Al4SnSb2Te (I-42m)

Al4SnSb2Te was derived from Ga4SnSb2Te (I-42m) by replacing Ga by Al.

Method
Structure relaxed by r2SCAN in our DFT code. Relaxed separately: the hybrid HSE06 (VASP), PBEsol (our DFT code) and the hybrid PBEsol0+SOC (our DFT code).

Computing times, on virtual CPUs of a shared AMD EPYC server
Method | k-points | One run
r2SCAN (our DFT code) | 6×6×6 | 68 s on 1 CPU
PBEsol (our DFT code) | 6×6×6 | 49 s on 1 CPU
r2SCAN+rVV10 (VASP) | 6×6×6 | not given
LMBJ (VASP) | 6×6×6 | not given
PBEsol0+SOC (our DFT code) | 3×3×3 | 2.9 min on 4 CPUs
HSE06 (VASP) | 3×3×3 | not given
One run is the wall time to compute the 8-atom cell from scratch, at fixed geometry with those k-points, plus any analysis of its bands, orbitals and charges, which differs between methods. Semilocal runs correct the energies, forces and stresses of PBEsol0+SOC (our DFT code) and HSE06 (VASP) for a coarse k-mesh, and a single run's time leaves them out.

The PBEsol0+SOC k-mesh misses a band edge, which was reached by a step of 0.25 eV along the r2SCAN bands. PBEsol0 is a global hybrid on PBEsol. The HSE06 k-mesh is coarse, which can put its gap about 0.05 eV off.

Properties
Property | r2SCAN | HSE06 | PBEsol | PBEsol0+SOC
Band gap (eV) | 1.37 | 1.65 | 1.02 | 1.98
Formation energy (eV/atom) | −0.215 | −0.233 | −0.091 | n/a
Volume per atom (Å³) | 29.90 | 29.80 | 29.57 | 29.08
Harmonic-mean electron mass (m_e) | 0.390 | n/a | 0.367 | n/a
Harmonic-mean hole mass (m_e) | 0.21 | n/a | 0.18 | n/a

In r2SCAN the gap is indirect; the valence edge is mainly Sb p and Sn p.

Stability
At 0 K, r2SCAN finds no imaginary vibration at the zone centre.

Structure
{"space_group": "I-42m (No. 121)", "abc_angstrom": [6.199, 6.199, 12.447], "angles": [90, 90, 90], "sites": [["Al", "8i", 0.2585, 0.2585, 0.3737], ["Sn", "2a", 0, 0, 0], ["Sb", "4d", 0, 0.5, 0.25], ["Te", "2b", 0, 0, 0.5]]}